Relaxed structures: Ca3Cu2Zn2P4

One point defect at a time was put into Ca3Cu2Zn2P4: P vacancy (3-fold site); Ca vacancy (next to 6 Cu and 6 P); Zn-on-Ca antisite (next to 6 Cu and 6 P). The perfect cell has 33 atoms. Its lattice was held, and the atoms relaxed.

Ca3Cu2Zn2P4 (P-3m1), relaxed in r2SCAN+D4:
{"group": "P-3m1", "cell": {"a": 4.003, "c": 14.589}, "sites": [["Ca", "1a", 0, 0, 0], ["Ca", "2c", 0, 0, 0.2679], ["Cu", "2d", "1/3", "2/3", 0.8648], ["P", "2d", "1/3", "2/3", 0.1341], ["P", "2d", "1/3", "2/3", 0.61], ["Zn", "2d", "1/3", "2/3", 0.4379]]}

A neutral P vacancy (3-fold site) in Ca3Cu2Zn2P4 (P-3m1), 33-atom cell, relaxed in r2SCAN:
{"group": "P31m", "cell": {"a": 6.953, "c": 14.672}, "sites": [["Ca", "3c", 0, 0.6634, 0.7312], ["Ca", "3c", 0, 0.6638, 0.0007], ["Ca", "3c", 0, 0.6671, 0.2677], ["Cu", "1a", 0, 0, 0.1319], ["Cu", "2b", "1/3", "2/3", 0.1348], ["Cu", "3c", 0, 0.3375, 0.865], ["P", "1a", 0, 0, 0.3909], ["P", "2b", "1/3", "2/3", 0.3915], ["P", "2b", "1/3", "2/3", 0.865], ["P", "3c", 0, 0.3323, 0.6109], ["P", "3c", 0, 0.333, 0.1333], ["Zn", "1a", 0, 0, 0.5621], ["Zn", "2b", "1/3", "2/3", 0.5629], ["Zn", "3c", 0, 0.3331, 0.4381]]}

A neutral P vacancy (3-fold site) in Ca3Cu2Zn2P4 (P-3m1), 33-atom cell, relaxed in PBEsol:
{"group": "P31m", "cell": {"a": 6.903, "c": 14.487}, "sites": [["Ca", "3c", 0, 0.6627, 0.7305], ["Ca", "3c", 0, 0.6631, 0.0013], ["Ca", "3c", 0, 0.6671, 0.2681], ["Cu", "1a", 0, 0, 0.1327], ["Cu", "2b", "1/3", "2/3", 0.1357], ["Cu", "3c", 0, 0.3364, 0.8646], ["P", "1a", 0, 0, 0.39], ["P", "2b", "1/3", "2/3", 0.3906], ["P", "2b", "1/3", "2/3", 0.8652], ["P", "3c", 0, 0.3322, 0.6116], ["P", "3c", 0, 0.333, 0.1333], ["Zn", "1a", 0, 0, 0.5619], ["Zn", "2b", "1/3", "2/3", 0.5627], ["Zn", "3c", 0, 0.3331, 0.4377]]}

A neutral P vacancy (3-fold site) in Ca3Cu2Zn2P4 (P-3m1), 33-atom cell, relaxed in r2SCAN+D4:
{"group": "P31m", "cell": {"a": 6.934, "c": 14.589}, "sites": [["Ca", "3c", 0, 0.6633, 0.7313], ["Ca", "3c", 0, 0.6637, 0.0007], ["Ca", "3c", 0, 0.667, 0.2678], ["Cu", "1a", 0, 0, 0.1321], ["Cu", "2b", "1/3", "2/3", 0.135], ["Cu", "3c", 0, 0.336, 0.865], ["P", "1a", 0, 0, 0.3906], ["P", "2b", "1/3", "2/3", 0.3912], ["P", "2b", "1/3", "2/3", 0.8652], ["P", "3c", 0, 0.3322, 0.6111], ["P", "3c", 0, 0.333, 0.1333], ["Zn", "1a", 0, 0, 0.5622], ["Zn", "2b", "1/3", "2/3", 0.5629], ["Zn", "3c", 0, 0.3331, 0.4379]]}

A neutral Ca vacancy (next to 6 Cu and 6 P) in Ca3Cu2Zn2P4 (P-3m1), 33-atom cell, relaxed in r2SCAN:
{"group": "P-31m", "cell": {"a": 6.953, "c": 14.672}, "sites": [["Ca", "2c", "1/3", "2/3", 0], ["Ca", "2e", 0, 0, 0.2682], ["Ca", "4h", "1/3", "2/3", 0.2703], ["Cu", "6k", 0, 0.3277, 0.1328], ["P", "6k", 0, 0.333, 0.3908], ["P", "6k", 0, 0.3373, 0.8635], ["Zn", "6k", 0, 0.3332, 0.5616]]}

A neutral Ca vacancy (next to 6 Cu and 6 P) in Ca3Cu2Zn2P4 (P-3m1), 33-atom cell, relaxed in PBEsol:
{"group": "P-31m", "cell": {"a": 6.903, "c": 14.487}, "sites": [["Ca", "2c", "1/3", "2/3", 0], ["Ca", "2e", 0, 0, 0.2681], ["Ca", "4h", "1/3", "2/3", 0.2701], ["Cu", "6k", 0, 0.3282, 0.1331], ["P", "6k", 0, 0.333, 0.3898], ["P", "6k", 0, 0.3367, 0.8638], ["Zn", "6k", 0, 0.3333, 0.5617]]}

A neutral Ca vacancy (next to 6 Cu and 6 P) in Ca3Cu2Zn2P4 (P-3m1), 33-atom cell, relaxed in r2SCAN+D4:
{"group": "P-31m", "cell": {"a": 6.934, "c": 14.589}, "sites": [["Ca", "2c", "1/3", "2/3", 0], ["Ca", "2e", 0, 0, 0.2679], ["Ca", "4h", "1/3", "2/3", 0.27], ["Cu", "6k", 0, 0.3275, 0.1323], ["P", "6k", 0, 0.333, 0.3904], ["P", "6k", 0, 0.3372, 0.8639], ["Zn", "6k", 0, 0.3332, 0.5617]]}

A neutral Zn-on-Ca antisite (next to 6 Cu and 6 P) in Ca3Cu2Zn2P4 (P-3m1), 33-atom cell, relaxed in r2SCAN:
33
Lattice="0 6.9533 0 -6.0217 -3.4767 0 0 0 14.6721" pbc="T T T"
Zn -6.006 -2.682 0.098
P -4.034 -2.305 1.881
Cu -1.959 -1.125 1.863
P -2.001 1.172 1.884
Cu -4.076 2.351 1.864
Cu -0.008 2.356 2.005
P -0.007 4.629 2.025
Ca -4.013 0.012 3.914
Ca -2.022 3.487 3.914
Ca -0.008 6.925 3.911
P -4.018 2.302 5.717
P -0.007 2.299 5.701
P -2.018 5.779 5.717
Zn -2.008 1.142 6.424
Zn -4.028 4.619 6.424
Zn -0.007 4.61 6.416
Zn -0.007 2.268 8.242
Zn -4.019 2.269 8.251
Zn -2.016 5.746 8.251
P -2.008 1.11 8.942
P -4.027 4.587 8.943
P -0.007 4.579 8.941
Ca -3.996 -0.049 10.76
Ca -2.038 3.428 10.759
Ca -0.006 6.872 10.769
P -3.994 2.243 12.672
P -2.04 5.719 12.67
Cu -1.97 1.064 12.776
P -0.006 2.271 12.786
Cu -4.063 4.54 12.777
Cu -0.006 4.641 12.775
Ca -4.008 0.023 14.653
Ca -2.023 3.497 14.653

A neutral Zn-on-Ca antisite (next to 6 Cu and 6 P) in Ca3Cu2Zn2P4 (P-3m1), 33-atom cell, relaxed in PBEsol:
33
Lattice="0 6.9029 0 -5.9781 -3.4515 0 0 0 14.4873" pbc="T T T"
Zn -5.958 -2.81 0.054
Cu -1.945 -1.122 1.84
Cu -4.048 2.329 1.841
P -3.992 -2.292 1.871
P -2.001 1.16 1.874
Cu -0.009 2.305 1.95
P -0.008 4.583 1.978
Ca -3.987 0.005 3.863
Ca -2.006 3.454 3.863
Ca -0.009 6.875 3.86
P -3.991 2.286 5.634
P -0.008 2.283 5.619
P -2.003 5.737 5.634
Zn -1.996 1.135 6.341
Zn -3.998 4.586 6.342
Zn -0.008 4.579 6.335
Zn -3.99 2.264 8.147
Zn -0.006 2.263 8.137
Zn -2.001 5.715 8.148
P -1.994 1.114 8.847
P -3.996 4.566 8.848
P -0.006 4.559 8.846
Ca -3.974 -0.036 10.623
Ca -2.015 3.415 10.623
Ca -0.006 6.844 10.629
P -3.965 2.245 12.535
P -2.024 5.696 12.532
Cu -1.953 1.076 12.624
P -0.005 2.281 12.602
Cu -4.033 4.529 12.621
Cu -0.005 4.625 12.62
Ca -3.989 0.01 14.478
Ca -2 3.459 14.478

A neutral Zn-on-Ca antisite (next to 6 Cu and 6 P) in Ca3Cu2Zn2P4 (P-3m1), 33-atom cell, relaxed in r2SCAN+D4:
33
Lattice="0 6.9337 0 -6.0048 -3.4669 0 0 0 14.5894" pbc="T T T"
Zn -5.995 -2.71 0.088
Cu -1.953 -1.124 1.845
Cu -4.065 2.343 1.846
P -4.021 -2.3 1.871
P -1.997 1.167 1.873
Cu -0.008 2.342 1.987
P -0.007 4.614 2.004
Ca -4 0.011 3.887
Ca -2.018 3.476 3.887
Ca -0.008 6.905 3.885
P -4.007 2.296 5.68
P -0.007 2.293 5.663
P -2.012 5.763 5.68
Zn -2.003 1.14 6.386
Zn -4.016 4.607 6.386
Zn -0.007 4.598 6.378
Zn -4.008 2.265 8.206
Zn -0.006 2.264 8.196
Zn -2.01 5.732 8.206
P -2.002 1.11 8.899
P -4.015 4.577 8.899
P -0.006 4.569 8.897
Ca -3.988 -0.046 10.703
Ca -2.029 3.421 10.703
Ca -0.006 6.859 10.712
P -3.983 2.241 12.61
P -2.033 5.708 12.609
Cu -1.964 1.065 12.711
P -0.006 2.27 12.709
Cu -4.051 4.533 12.711
Cu -0.006 4.633 12.711
Ca -4.001 0.019 14.573
Ca -2.014 3.483 14.573
